Relaxed structures: Sr2Ge

In Sr2Ge, every Ge atom was replaced by Sn or Pb. Each began in the structure of Sr2Ge, and the atoms and the lattice relaxed within its symmetry.

Sr2Ge (Fm-3m), relaxed in PBEsol (our DFT code):
{"group": "Fm-3m", "cell": {"a": 7.571}, "sites": [["Ge", "4a", 0, 0, 0], ["Sr", "8c", 0.25, 0.25, 0.25]]}

Sr2Ge (Fm-3m), relaxed in WC (GPAW):
{"group": "Fm-3m", "cell": {"a": 7.587}, "sites": [["Ge", "4a", 0, 0, 0], ["Sr", "8c", 0.25, 0.25, 0.25]]}

Sr2Ge (Fm-3m), relaxed in SCAN (VASP):
{"group": "Fm-3m", "cell": {"a": 7.635}, "sites": [["Ge", "4a", 0, 0, 0], ["Sr", "8c", 0.25, 0.25, 0.25]]}

Sr2Sn (Fm-3m), relaxed in PBEsol (our DFT code):
{"group": "Fm-3m", "cell": {"a": 7.918}, "sites": [["Sn", "4a", 0, 0, 0], ["Sr", "8c", 0.25, 0.25, 0.25]]}

Sr2Sn (Fm-3m), relaxed in WC (GPAW):
{"group": "Fm-3m", "cell": {"a": 7.926}, "sites": [["Sn", "4a", 0, 0, 0], ["Sr", "8c", 0.25, 0.25, 0.25]]}

Sr2Sn (Fm-3m), relaxed in SCAN (VASP):
{"group": "Fm-3m", "cell": {"a": 7.987}, "sites": [["Sn", "4a", 0, 0, 0], ["Sr", "8c", 0.25, 0.25, 0.25]]}

Sr2Pb (Fm-3m), relaxed in PBEsol (our DFT code):
{"group": "Fm-3m", "cell": {"a": 7.983}, "sites": [["Pb", "4a", 0, 0, 0], ["Sr", "8c", 0.25, 0.25, 0.25]]}

Sr2Pb (Fm-3m), relaxed in WC (GPAW):
{"group": "Fm-3m", "cell": {"a": 7.986}, "sites": [["Pb", "4a", 0, 0, 0], ["Sr", "8c", 0.25, 0.25, 0.25]]}

Sr2Pb (Fm-3m), relaxed in SCAN (VASP):
{"group": "Fm-3m", "cell": {"a": 8.029}, "sites": [["Pb", "4a", 0, 0, 0], ["Sr", "8c", 0.25, 0.25, 0.25]]}

Sr2Sn (Fm-3m), held on the lattice of Sr2Ge, relaxed in r2SCAN (our DFT code):
{"group": "Fm-3m", "cell": {"a": 7.647}, "sites": [["Sn", "4a", 0, 0, 0], ["Sr", "8c", 0.25, 0.25, 0.25]]}

Sr2Sn (Fm-3m), held on the lattice of Sr2Ge, relaxed in PBEsol (our DFT code):
{"group": "Fm-3m", "cell": {"a": 7.571}, "sites": [["Sn", "4a", 0, 0, 0], ["Sr", "8c", 0.25, 0.25, 0.25]]}

Sr2Sn (Fm-3m), held on the lattice of Sr2Ge, relaxed in WC (GPAW):
{"group": "Fm-3m", "cell": {"a": 7.587}, "sites": [["Sn", "4a", 0, 0, 0], ["Sr", "8c", 0.25, 0.25, 0.25]]}

Sr2Sn (Fm-3m), held on the lattice of Sr2Ge, relaxed in SCAN (VASP):
{"group": "Fm-3m", "cell": {"a": 7.635}, "sites": [["Sn", "4a", 0, 0, 0], ["Sr", "8c", 0.25, 0.25, 0.25]]}
